Relaxed structures: Pt3Al

In Pt3Al, one Al atom in 8 was replaced by Be, Na or Rh. All runs used one cell of 32 atoms, in which the atoms and the lattice relaxed.

Pt3Al (Pm-3m), relaxed in r2SCAN+D3(BJ):
{"group": "Pm-3m", "cell": {"a": 3.871}, "sites": [["Al", "1a", 0, 0, 0], ["Pt", "3c", 0, 0.5, 0.5]]}

Pt3Al (Pm-3m), relaxed in HISS:
{"group": "Pm-3m", "cell": {"a": 3.866}, "sites": [["Al", "1a", 0, 0, 0], ["Pt", "3c", 0, 0.5, 0.5]]}

Be substituting for Al in Pt3Al (Pm-3m), 1 in 8, relaxed in r2SCAN:
{"group": "Pm-3m", "cell": {"a": 7.76}, "sites": [["Al", "1b", 0.5, 0.5, 0.5], ["Al", "3c", 0, 0.5, 0.5], ["Al", "3d", 0, 0, 0.5], ["Be", "1a", 0, 0, 0], ["Pt", "12i", 0, 0.2483, 0.2483], ["Pt", "12j", 0.2494, 0.2494, 0.5]]}

Be substituting for Al in Pt3Al (Pm-3m), 1 in 8, relaxed in PBEsol:
{"group": "Pm-3m", "cell": {"a": 7.729}, "sites": [["Al", "1b", 0.5, 0.5, 0.5], ["Al", "3c", 0, 0.5, 0.5], ["Al", "3d", 0, 0, 0.5], ["Be", "1a", 0, 0, 0], ["Pt", "12i", 0, 0.2482, 0.2482], ["Pt", "12j", 0.2493, 0.2493, 0.5]]}

Be substituting for Al in Pt3Al (Pm-3m), 1 in 8, relaxed in r2SCAN+D3(BJ):
{"group": "Pm-3m", "cell": {"a": 7.723}, "sites": [["Al", "1b", 0.5, 0.5, 0.5], ["Al", "3c", 0, 0.5, 0.5], ["Al", "3d", 0, 0, 0.5], ["Be", "1a", 0, 0, 0], ["Pt", "12i", 0, 0.2483, 0.2483], ["Pt", "12j", 0.2494, 0.2494, 0.5]]}

Be substituting for Al in Pt3Al (Pm-3m), 1 in 8, relaxed in HSE06:
{"group": "Pm-3m", "cell": {"a": 7.739}, "sites": [["Al", "1b", 0.5, 0.5, 0.5], ["Al", "3c", 0, 0.5, 0.5], ["Al", "3d", 0, 0, 0.5], ["Be", "1a", 0, 0, 0], ["Pt", "12i", 0, 0.2483, 0.2483], ["Pt", "12j", 0.2493, 0.2493, 0.5]]}

Na substituting for Al in Pt3Al (Pm-3m), 1 in 8, relaxed in r2SCAN:
{"group": "Pm-3m", "cell": {"a": 7.793}, "sites": [["Al", "1b", 0.5, 0.5, 0.5], ["Al", "3c", 0, 0.5, 0.5], ["Al", "3d", 0, 0, 0.5], ["Na", "1a", 0, 0, 0], ["Pt", "12i", 0, 0.2541, 0.2541], ["Pt", "12j", 0.2511, 0.2511, 0.5]]}

Na substituting for Al in Pt3Al (Pm-3m), 1 in 8, relaxed in PBEsol:
{"group": "Pm-3m", "cell": {"a": 7.76}, "sites": [["Al", "1b", 0.5, 0.5, 0.5], ["Al", "3c", 0, 0.5, 0.5], ["Al", "3d", 0, 0, 0.5], ["Na", "1a", 0, 0, 0], ["Pt", "12i", 0, 0.2538, 0.2538], ["Pt", "12j", 0.251, 0.251, 0.5]]}

Na substituting for Al in Pt3Al (Pm-3m), 1 in 8, relaxed in r2SCAN+D3(BJ):
{"group": "Pm-3m", "cell": {"a": 7.754}, "sites": [["Al", "1b", 0.5, 0.5, 0.5], ["Al", "3c", 0, 0.5, 0.5], ["Al", "3d", 0, 0, 0.5], ["Na", "1a", 0, 0, 0], ["Pt", "12i", 0, 0.2538, 0.2538], ["Pt", "12j", 0.251, 0.251, 0.5]]}

Na substituting for Al in Pt3Al (Pm-3m), 1 in 8, relaxed in HSE06:
{"group": "Pm-3m", "cell": {"a": 7.772}, "sites": [["Al", "1b", 0.5, 0.5, 0.5], ["Al", "3c", 0, 0.5, 0.5], ["Al", "3d", 0, 0, 0.5], ["Na", "1a", 0, 0, 0], ["Pt", "12i", 0, 0.2541, 0.2541], ["Pt", "12j", 0.2512, 0.2512, 0.5]]}

Rh substituting for Al in Pt3Al (Pm-3m), 1 in 8, relaxed in r2SCAN:
{"group": "Pm-3m", "cell": {"a": 7.788}, "sites": [["Al", "1b", 0.5, 0.5, 0.5], ["Al", "3c", 0, 0.5, 0.5], ["Al", "3d", 0, 0, 0.5], ["Pt", "12i", 0, 0.251, 0.251], ["Pt", "12j", 0.2506, 0.2506, 0.5], ["Rh", "1a", 0, 0, 0]]}

Rh substituting for Al in Pt3Al (Pm-3m), 1 in 8, relaxed in PBEsol:
{"group": "Pm-3m", "cell": {"a": 7.755}, "sites": [["Al", "1b", 0.5, 0.5, 0.5], ["Al", "3c", 0, 0.5, 0.5], ["Al", "3d", 0, 0, 0.5], ["Pt", "12i", 0, 0.2505, 0.2505], ["Pt", "12j", 0.2505, 0.2505, 0.5], ["Rh", "1a", 0, 0, 0]]}

Rh substituting for Al in Pt3Al (Pm-3m), 1 in 8, relaxed in r2SCAN+D3(BJ):
{"group": "Pm-3m", "cell": {"a": 7.751}, "sites": [["Al", "1b", 0.5, 0.5, 0.5], ["Al", "3c", 0, 0.5, 0.5], ["Al", "3d", 0, 0, 0.5], ["Pt", "12i", 0, 0.251, 0.251], ["Pt", "12j", 0.2506, 0.2506, 0.5], ["Rh", "1a", 0, 0, 0]]}

Rh substituting for Al in Pt3Al (Pm-3m), 1 in 8, relaxed in HISS:
{"group": "Pm-3m", "cell": {"a": 7.741}, "sites": [["Al", "1b", 0.5, 0.5, 0.5], ["Al", "3c", 0, 0.5, 0.5], ["Al", "3d", 0, 0, 0.5], ["Pt", "12i", 0, 0.2514, 0.2514], ["Pt", "12j", 0.2506, 0.2506, 0.5], ["Rh", "1a", 0, 0, 0]]}

Rh substituting for Al in Pt3Al (Pm-3m), 1 in 8, relaxed in HSE06:
{"group": "Pm-3m", "cell": {"a": 7.766}, "sites": [["Al", "1b", 0.5, 0.5, 0.5], ["Al", "3c", 0, 0.5, 0.5], ["Al", "3d", 0, 0, 0.5], ["Pt", "12i", 0, 0.2513, 0.2513], ["Pt", "12j", 0.2506, 0.2506, 0.5], ["Rh", "1a", 0, 0, 0]]}
